Relaxed structures: Sr2CuGe2O7

Films of Sr2CuGe2O7 with (100) faces were cut to different thicknesses. Each has the bulk's composition, and bare surfaces. The in-plane lattice was held at the bulk's, and all atoms relaxed.

Sr2CuGe2O7 (P-421m), spin-polarized, relaxed in r2SCAN:
{"group": "P-42_1m", "cell": {"a": 8.296, "c": 5.208}, "sites": [["Cu", "2a", 0, 0, 0], ["Ge", "4e", 0.1405, 0.3595, 0.033], ["O", "2c", 0, 0.5, 0.1719], ["O", "4e", 0.1344, 0.3656, 0.7024], ["O", "8f", 0.0853, 0.1809, 0.1869], ["Sr", "4e", 0.1652, 0.6652, 0.5094]]}

Sr2CuGe2O7 (P-421m), spin-polarized, relaxed in PBEsol:
{"group": "P-42_1m", "cell": {"a": 8.278, "c": 5.188}, "sites": [["Cu", "2a", 0, 0, 0], ["Ge", "4e", 0.141, 0.359, 0.0315], ["O", "2c", 0, 0.5, 0.1754], ["O", "4e", 0.1341, 0.3659, 0.6982], ["O", "8f", 0.0868, 0.1792, 0.1885], ["Sr", "4e", 0.1649, 0.6649, 0.5106]]}

Sr2CuGe2O7 (P-421m), spin-polarized, relaxed in r2SCAN+D3(BJ):
{"group": "P-42_1m", "cell": {"a": 8.268, "c": 5.183}, "sites": [["Cu", "2a", 0, 0, 0], ["Ge", "4e", 0.1408, 0.3592, 0.0333], ["O", "2c", 0, 0.5, 0.1722], ["O", "4e", 0.1346, 0.3654, 0.7017], ["O", "8f", 0.085, 0.1806, 0.1887], ["Sr", "4e", 0.1651, 0.6651, 0.5086]]}

Sr2CuGe2O7 (P-421m), spin-polarized, relaxed in HSE06:
{"group": "P-42_1m", "cell": {"a": 8.295, "c": 5.244}, "sites": [["Cu", "2a", 0, 0, 0], ["Ge", "4e", 0.1404, 0.3596, 0.0353], ["O", "2c", 0, 0.5, 0.1728], ["O", "4e", 0.1348, 0.3651, 0.7075], ["O", "8f", 0.0858, 0.181, 0.187], ["Sr", "4e", 0.1656, 0.6656, 0.5114]]}

The (100) surface of Sr2CuGe2O7 (P-421m), 4.1 Å film, spin-polarized, relaxed in r2SCAN:
12
Lattice="8.2932 0 0 0 5.2104 0 0 0 15.9676" pbc="T T F"
O 2.763 0.799 6.721
Sr 6.9 2.564 6.845
O 0.856 3.557 6.855
O 5.896 4.823 6.994
Ge 1.5 5.046 7.426
Cu 4.147 0.273 7.984
O 0 0.824 7.984
Ge 6.793 5.046 8.542
O 2.397 4.823 8.974
Sr 1.393 2.564 9.122
O 7.437 3.557 9.112
O 5.53 0.799 9.246

The (100) surface of Sr2CuGe2O7 (P-421m), 4.1 Å film, spin-polarized, relaxed in PBEsol:
12
Lattice="8.2779 0 0 0 5.1878 0 0 0 15.9676" pbc="T T F"
O 2.77 0.806 6.711
O 0.839 3.526 6.846
Sr 6.872 2.556 6.882
O 5.876 4.796 7.003
Ge 1.496 5.023 7.41
Cu 4.139 0.271 7.984
O 0 0.839 7.984
Ge 6.781 5.023 8.558
O 2.402 4.796 8.964
Sr 1.406 2.556 9.086
O 7.439 3.526 9.121
O 5.508 0.806 9.256

The (100) surface of Sr2CuGe2O7 (P-421m), 4.1 Å film, spin-polarized, relaxed in r2SCAN+D3(BJ):
12
Lattice="8.269 0 0 0 5.182 0 0 0 15.9676" pbc="T T F"
O 2.76 0.796 6.71
Sr 6.872 2.544 6.841
O 0.855 3.528 6.853
O 5.878 4.809 6.997
Ge 1.497 5.019 7.418
Cu 4.134 0.273 7.984
O 0 0.822 7.984
Ge 6.772 5.019 8.55
O 2.391 4.809 8.971
Sr 1.397 2.544 9.127
O 7.414 3.528 9.115
O 5.509 0.796 9.258

The (100) surface of Sr2CuGe2O7 (P-421m), 4.1 Å film, spin-polarized, relaxed in HSE06:
12
Lattice="8.2965 0 0 0 5.2432 0 0 0 15.9676" pbc="T T F"
O 2.76 0.796 6.736
Sr 6.946 2.612 6.832
O 0.853 3.602 6.855
O 5.896 4.813 6.999
Ge 1.502 5.082 7.439
Cu 4.148 0.257 7.984
O 0 0.826 7.984
Ge 6.794 5.082 8.529
O 2.4 4.813 8.969
Sr 1.35 2.612 9.135
O 7.443 3.602 9.112
O 5.537 0.796 9.232

The (100) surface of Sr2CuGe2O7 (P-421m), 8.3 Å film, spin-polarized, relaxed in r2SCAN:
24
Lattice="8.2932 0 0 0 5.2104 0 0 0 20.1075" pbc="T T F"
O 5.653 4.863 6.627
O 0.709 3.549 6.884
Sr 6.488 2.694 6.979
Ge 1.161 5.149 7.1
O 2.616 0.759 7.246
Cu 4.414 5.12 7.905
O 8.235 0.896 7.981
O 5.581 1.098 8.926
Ge 7.075 0.225 9.247
O 7.108 3.715 9.24
Sr 1.374 2.559 9.277
O 3.492 4.182 9.405
O 7.639 1.028 10.702
Sr 5.52 2.651 10.831
O 2.962 1.495 10.868
Ge 2.928 4.985 10.86
O 1.435 4.112 11.181
O 4.088 4.315 12.126
Cu 0.267 0.091 12.203
O 6.763 4.451 12.861
Ge 5.308 0.062 13.007
Sr 2.341 2.516 13.129
O 4.855 1.661 13.224
O 1.506 0.348 13.481

The (100) surface of Sr2CuGe2O7 (P-421m), 8.3 Å film, spin-polarized, relaxed in PBEsol:
24
Lattice="8.2779 0 0 0 5.1878 0 0 0 20.1075" pbc="T T F"
O 5.695 4.858 6.7
O 0.679 3.5 6.904
Sr 6.498 2.68 7.03
Ge 1.157 5.116 7.057
O 2.655 0.704 7.178
Cu 4.382 5.111 7.909
O 8.252 0.896 8.019
O 5.554 1.1 8.926
Ge 7.05 0.2 9.242
Sr 1.369 2.574 9.265
O 7.091 3.658 9.26
O 3.426 4.192 9.372
O 7.565 0.996 10.736
O 2.952 1.53 10.847
Sr 5.508 2.614 10.842
Ge 2.911 4.988 10.865
O 1.415 4.087 11.181
O 4.113 4.292 12.089
Cu 0.243 0.077 12.199
O 6.794 4.484 12.93
Ge 5.296 0.072 13.051
Sr 2.359 2.508 13.078
O 4.818 1.688 13.204
O 1.556 0.33 13.407

The (100) surface of Sr2CuGe2O7 (P-421m), 8.3 Å film, spin-polarized, relaxed in r2SCAN+D3(BJ):
24
Lattice="8.269 0 0 0 5.182 0 0 0 20.1075" pbc="T T F"
O 5.645 4.857 6.627
O 0.706 3.523 6.872
Sr 6.457 2.667 6.979
Ge 1.156 5.122 7.095
O 2.609 0.764 7.249
Cu 4.401 5.093 7.906
O 8.209 0.892 7.984
O 5.559 1.091 8.939
O 7.093 3.685 9.238
Ge 7.055 0.222 9.252
Sr 1.374 2.543 9.27
O 3.484 4.156 9.401
O 7.619 1.026 10.707
Sr 5.509 2.639 10.837
O 2.959 1.497 10.87
Ge 2.921 4.96 10.856
O 1.424 4.091 11.169
O 4.074 4.29 12.124
Cu 0.266 0.089 12.201
O 6.744 4.418 12.859
Ge 5.291 0.06 13.013
Sr 2.322 2.515 13.128
O 4.841 1.659 13.236
O 1.51 0.325 13.48

The (100) surface of Sr2CuGe2O7 (P-421m), 12.4 Å film, spin-polarized, relaxed in r2SCAN:
36
Lattice="8.2932 0 0 0 5.2104 0 0 0 24.2474" pbc="T T F"
O 3.314 0.409 6.852
O 6.862 5.031 6.949
Sr 7.501 2.663 6.979
Cu 5.089 0.299 7.211
O 1.417 3.363 7.459
Ge 2.146 4.855 7.854
O 0.754 0.713 8.311
O 5.878 1.227 8.647
Ge 7.337 0.132 8.859
O 7.265 3.655 9.277
O 3.048 4.44 9.434
Sr 1.14 2.604 9.878
O 7.62 0.94 10.515
Sr 5.582 2.549 10.712
Ge 2.882 5.066 11.092
O 2.997 1.563 11.169
O 1.511 4.218 11.734
Cu 0 0.241 12.124
O 4.147 4.297 12.124
O 6.783 4.218 12.513
O 5.296 1.563 13.078
Ge 5.411 5.066 13.155
Sr 2.712 2.549 13.535
O 0.673 0.94 13.733
Sr 7.153 2.604 14.369
O 5.246 4.44 14.813
O 1.028 3.655 14.971
Ge 0.957 0.132 15.389
O 2.415 1.227 15.6
O 7.539 0.713 15.937
Ge 6.148 4.855 16.394
O 6.876 3.363 16.789
Cu 3.204 0.299 17.036
Sr 0.792 2.663 17.268
O 1.431 5.031 17.299
O 4.979 0.409 17.395

The (100) surface of Sr2CuGe2O7 (P-421m), 12.4 Å film, spin-polarized, relaxed in PBEsol:
36
Lattice="8.2779 0 0 0 5.1878 0 0 0 24.2474" pbc="T T F"
O 3.301 0.397 6.826
Sr 7.452 2.654 7.015
O 6.833 5.01 6.965
Cu 5.059 0.304 7.222
O 1.379 3.333 7.471
Ge 2.133 4.825 7.851
O 0.752 0.727 8.327
O 5.858 1.242 8.65
Ge 7.315 0.128 8.866
O 7.243 3.621 9.297
O 3.048 4.396 9.431
Sr 1.13 2.597 9.888
O 7.585 0.95 10.531
Sr 5.568 2.535 10.726
Ge 2.873 5.048 11.089
O 2.999 1.575 11.163
O 1.496 4.195 11.741
Cu 0 0.259 12.124
O 4.139 4.259 12.124
O 6.781 4.195 12.506
O 5.279 1.575 13.084
Ge 5.404 5.048 13.158
Sr 2.71 2.535 13.521
O 0.693 0.95 13.717
Sr 7.148 2.597 14.359
O 5.23 4.396 14.816
O 1.035 3.621 14.95
Ge 0.963 0.128 15.381
O 2.42 1.242 15.598
O 7.526 0.727 15.921
Ge 6.145 4.825 16.396
O 6.899 3.333 16.777
Cu 3.219 0.304 17.026
Sr 0.826 2.654 17.232
O 1.445 5.01 17.283
O 4.977 0.397 17.421

The (100) surface of Sr2CuGe2O7 (P-421m), 12.4 Å film, spin-polarized, relaxed in r2SCAN+D3(BJ):
36
Lattice="8.269 0 0 0 5.182 0 0 0 24.2474" pbc="T T F"
O 3.293 0.411 6.85
Sr 7.472 2.642 6.985
O 6.842 5.016 6.954
Cu 5.065 0.296 7.212
O 1.411 3.331 7.467
Ge 2.138 4.823 7.861
O 0.749 0.702 8.334
O 5.836 1.212 8.661
Ge 7.302 0.132 8.871
O 7.229 3.627 9.28
O 3.05 4.409 9.435
Sr 1.126 2.592 9.889
O 7.58 0.941 10.524
Sr 5.546 2.539 10.715
Ge 2.877 5.042 11.087
O 2.996 1.566 11.162
O 1.504 4.2 11.732
Cu 0 0.249 12.124
O 4.134 4.276 12.124
O 6.765 4.2 12.516
O 5.273 1.566 13.086
Ge 5.392 5.042 13.16
Sr 2.723 2.539 13.533
O 0.689 0.941 13.724
Sr 7.143 2.592 14.358
O 5.219 4.409 14.813
O 1.04 3.627 14.967
Ge 0.967 0.132 15.376
O 2.433 1.212 15.586
O 7.52 0.702 15.913
Ge 6.131 4.823 16.387
O 6.858 3.331 16.78
Cu 3.204 0.296 17.035
Sr 0.797 2.642 17.263
O 1.427 5.016 17.294
O 4.976 0.411 17.397

The (100) surface of Sr2CuGe2O7 (P-421m), 12.4 Å film, spin-polarized, relaxed in HSE06:
36
Lattice="8.2965 0 0 0 5.2432 0 0 0 24.2474" pbc="T T F"
O 3.324 0.411 6.863
Sr 7.53 2.71 6.994
O 6.86 5.033 6.957
Cu 5.108 0.31 7.223
O 1.43 3.404 7.456
Ge 2.146 4.898 7.85
O 0.756 0.725 8.286
O 5.917 1.249 8.641
Ge 7.357 0.143 8.855
O 7.294 3.701 9.284
O 3.035 4.487 9.432
Sr 1.163 2.613 9.861
O 7.665 0.944 10.506
Sr 5.642 2.551 10.719
Ge 2.884 5.083 11.097
O 2.97 1.544 11.189
O 1.519 4.222 11.726
Cu 0 0.193 12.124
O 4.148 4.318 12.124
O 6.777 4.222 12.522
O 5.326 1.544 13.059
Ge 5.412 5.083 13.151
Sr 2.655 2.551 13.528
O 0.631 0.944 13.742
Sr 7.133 2.613 14.387
O 5.262 4.487 14.815
O 1.002 3.701 14.963
Ge 0.94 0.143 15.392
O 2.38 1.249 15.607
O 7.541 0.725 15.962
Ge 6.15 4.898 16.397
O 6.867 3.404 16.791
Cu 3.189 0.31 17.024
Sr 0.766 2.71 17.253
O 1.436 5.033 17.291
O 4.972 0.411 17.384
